Relaxed structures: ZnHgTi2O6

A uniaxial stress strained ZnHgTi2O6 along [0001]. Positive strain is tensile. The atoms and the rest of the lattice relaxed, so that the only stress is the imposed one.

ZnHgTi2O6 (R3), relaxed in r2SCAN (our DFT code):
{"group": "R3", "cell": {"a": 5.204, "c": 14.344}, "sites": [["Hg", "3a", 0, 0, 0.8744], ["O", "9b", 0.0151, 0.6011, 0.9211], ["O", "9b", 0.0206, 0.3418, 0.4066], ["Ti", "3a", 0, 0, 0.3531], ["Ti", "3a", 0, 0, 0.6514], ["Zn", "3a", 0, 0, 0.1381]]}

ZnHgTi2O6 (R3), relaxed in SCAN+rVV10 (VASP):
{"group": "R3", "cell": {"a": 5.201, "c": 14.267}, "sites": [["Hg", "3a", 0, 0, 0.8762], ["O", "9b", 0.0156, 0.6003, 0.9206], ["O", "9b", 0.0205, 0.3427, 0.4065], ["Ti", "3a", 0, 0, 0.3523], ["Ti", "3a", 0, 0, 0.6526], ["Zn", "3a", 0, 0, 0.1375]]}

ZnHgTi2O6 (R3), -1.2% uniaxial strain along [0001], relaxed in r2SCAN (our DFT code):
{"group": "R3", "cell": {"a": 5.217, "c": 14.173}, "sites": [["Hg", "3a", 0, 0, 0.124], ["O", "9b", 0.0087, 0.3541, 0.9266], ["O", "9b", 0.0808, 0.7322, 0.4129], ["Ti", "3a", 0, 0, 0.3488], ["Ti", "3a", 0, 0, 0.6466], ["Zn", "3a", 0, 0, 0.8622]]}

ZnHgTi2O6 (R3), -1.2% uniaxial strain along [0001], relaxed in PBEsol (our DFT code):
{"group": "R3", "cell": {"a": 5.203, "c": 14.114}, "sites": [["Hg", "3a", 0, 0, 0.1244], ["O", "9b", 0.0093, 0.3545, 0.9265], ["O", "9b", 0.08, 0.7308, 0.4129], ["Ti", "3a", 0, 0, 0.3485], ["Ti", "3a", 0, 0, 0.6465], ["Zn", "3a", 0, 0, 0.8622]]}

ZnHgTi2O6 (R3), -1.2% uniaxial strain along [0001], relaxed in SCAN+rVV10 (VASP):
{"group": "R3", "cell": {"a": 5.214, "c": 14.096}, "sites": [["Hg", "3a", 0, 0, 0.8776], ["O", "9b", 0.0157, 0.6003, 0.9199], ["O", "9b", 0.0204, 0.3428, 0.4065], ["Ti", "3a", 0, 0, 0.3528], ["Ti", "3a", 0, 0, 0.6523], ["Zn", "3a", 0, 0, 0.138]]}

ZnHgTi2O6 (R3), -1.2% uniaxial strain along [0001], relaxed in LDA (CP2K):
{"group": "R3", "cell": {"a": 5.165, "c": 13.953}, "sites": [["Hg", "3a", 0, 0, 0.876], ["O", "9b", 0.0168, 0.6022, 0.9201], ["O", "9b", 0.0214, 0.3437, 0.4069], ["Ti", "3a", 0, 0, 0.3538], ["Ti", "3a", 0, 0, 0.6514], ["Zn", "3a", 0, 0, 0.1377]]}

ZnHgTi2O6 (R3), +1.2% uniaxial strain along [0001], relaxed in r2SCAN (our DFT code):
{"group": "R3", "cell": {"a": 5.191, "c": 14.517}, "sites": [["Hg", "3a", 0, 0, 0.1272], ["O", "9b", 0.0083, 0.3538, 0.9269], ["O", "9b", 0.0803, 0.732, 0.4116], ["Ti", "3a", 0, 0, 0.3485], ["Ti", "3a", 0, 0, 0.6472], ["Zn", "3a", 0, 0, 0.8617]]}

ZnHgTi2O6 (R3), +1.2% uniaxial strain along [0001], relaxed in PBEsol (our DFT code):
{"group": "R3", "cell": {"a": 5.175, "c": 14.457}, "sites": [["Hg", "3a", 0, 0, 0.1276], ["O", "9b", 0.009, 0.3542, 0.9268], ["O", "9b", 0.0796, 0.7306, 0.4117], ["Ti", "3a", 0, 0, 0.3481], ["Ti", "3a", 0, 0, 0.6472], ["Zn", "3a", 0, 0, 0.8615]]}

ZnHgTi2O6 (R3), +1.2% uniaxial strain along [0001], relaxed in SCAN+rVV10 (VASP):
{"group": "R3", "cell": {"a": 5.188, "c": 14.438}, "sites": [["Hg", "3a", 0, 0, 0.1255], ["O", "9b", 0.0092, 0.3534, 0.9271], ["O", "9b", 0.0819, 0.7331, 0.4122], ["Ti", "3a", 0, 0, 0.3472], ["Ti", "3a", 0, 0, 0.648], ["Zn", "3a", 0, 0, 0.8614]]}

ZnHgTi2O6 (R3), +1.2% uniaxial strain along [0001], relaxed in LDA (CP2K):
{"group": "R3", "cell": {"a": 5.136, "c": 14.292}, "sites": [["Hg", "3a", 0, 0, 0.1272], ["O", "9b", 0.0101, 0.3543, 0.9268], ["O", "9b", 0.081, 0.731, 0.412], ["Ti", "3a", 0, 0, 0.3481], ["Ti", "3a", 0, 0, 0.6469], ["Zn", "3a", 0, 0, 0.8613]]}

ZnHgTi2O6 (R3), +2.4% uniaxial strain along [0001], relaxed in r2SCAN (our DFT code):
{"group": "R3", "cell": {"a": 5.179, "c": 14.689}, "sites": [["Hg", "3a", 0, 0, 0.1287], ["O", "9b", 0.0081, 0.3537, 0.927], ["O", "9b", 0.0798, 0.7316, 0.4109], ["Ti", "3a", 0, 0, 0.3483], ["Ti", "3a", 0, 0, 0.6475], ["Zn", "3a", 0, 0, 0.8618]]}

ZnHgTi2O6 (R3), +2.4% uniaxial strain along [0001], relaxed in PBEsol (our DFT code):
{"group": "R3", "cell": {"a": 5.163, "c": 14.629}, "sites": [["Hg", "3a", 0, 0, 0.1292], ["O", "9b", 0.0088, 0.3541, 0.927], ["O", "9b", 0.0791, 0.7303, 0.411], ["Ti", "3a", 0, 0, 0.348], ["Ti", "3a", 0, 0, 0.6475], ["Zn", "3a", 0, 0, 0.8614]]}

ZnHgTi2O6 (R3), +2.4% uniaxial strain along [0001], relaxed in SCAN+rVV10 (VASP):
{"group": "R3", "cell": {"a": 5.175, "c": 14.61}, "sites": [["Hg", "3a", 0, 0, 0.8729], ["O", "9b", 0.0154, 0.6006, 0.9219], ["O", "9b", 0.0201, 0.3423, 0.4062], ["Ti", "3a", 0, 0, 0.3518], ["Ti", "3a", 0, 0, 0.6529], ["Zn", "3a", 0, 0, 0.1381]]}

ZnHgTi2O6 (R3), +2.4% uniaxial strain along [0001], relaxed in LDA (CP2K):
{"group": "R3", "cell": {"a": 5.123, "c": 14.461}, "sites": [["Hg", "3a", 0, 0, 0.1288], ["O", "9b", 0.01, 0.3541, 0.9269], ["O", "9b", 0.0806, 0.7307, 0.4114], ["Ti", "3a", 0, 0, 0.3479], ["Ti", "3a", 0, 0, 0.6473], ["Zn", "3a", 0, 0, 0.861]]}

ZnHgTi2O6 (R3), +2.4% uniaxial strain along [0001], other dimensions held, relaxed in r2SCAN (our DFT code):
{"group": "R3", "cell": {"a": 5.204, "c": 14.689}, "sites": [["Hg", "3a", 0, 0, 0.8715], ["O", "9b", 0.0146, 0.6022, 0.9227], ["O", "9b", 0.0206, 0.341, 0.4063], ["Ti", "3a", 0, 0, 0.3526], ["Ti", "3a", 0, 0, 0.6514], ["Zn", "3a", 0, 0, 0.1374]]}

ZnHgTi2O6 (R3), +2.4% uniaxial strain along [0001], other dimensions held, relaxed in PBEsol (our DFT code):
{"group": "R3", "cell": {"a": 5.189, "c": 14.629}, "sites": [["Hg", "3a", 0, 0, 0.871], ["O", "9b", 0.0153, 0.6036, 0.9226], ["O", "9b", 0.0211, 0.3417, 0.4063], ["Ti", "3a", 0, 0, 0.3526], ["Ti", "3a", 0, 0, 0.6517], ["Zn", "3a", 0, 0, 0.1378]]}

ZnHgTi2O6 (R3), +2.4% uniaxial strain along [0001], other dimensions held, relaxed in SCAN+rVV10 (VASP):
{"group": "R3", "cell": {"a": 5.201, "c": 14.61}, "sites": [["Hg", "3a", 0, 0, 0.1268], ["O", "9b", 0.0087, 0.3536, 0.9273], ["O", "9b", 0.0809, 0.7322, 0.4113], ["Ti", "3a", 0, 0, 0.3474], ["Ti", "3a", 0, 0, 0.648], ["Zn", "3a", 0, 0, 0.8622]]}

ZnHgTi2O6 (R3), +2.4% uniaxial strain along [0001], other dimensions held, relaxed in LDA (CP2K):
{"group": "R3", "cell": {"a": 5.151, "c": 14.461}, "sites": [["Hg", "3a", 0, 0, 0.8714], ["O", "9b", 0.0164, 0.6032, 0.9223], ["O", "9b", 0.0211, 0.3428, 0.4063], ["Ti", "3a", 0, 0, 0.3528], ["Ti", "3a", 0, 0, 0.6518], ["Zn", "3a", 0, 0, 0.1382]]}
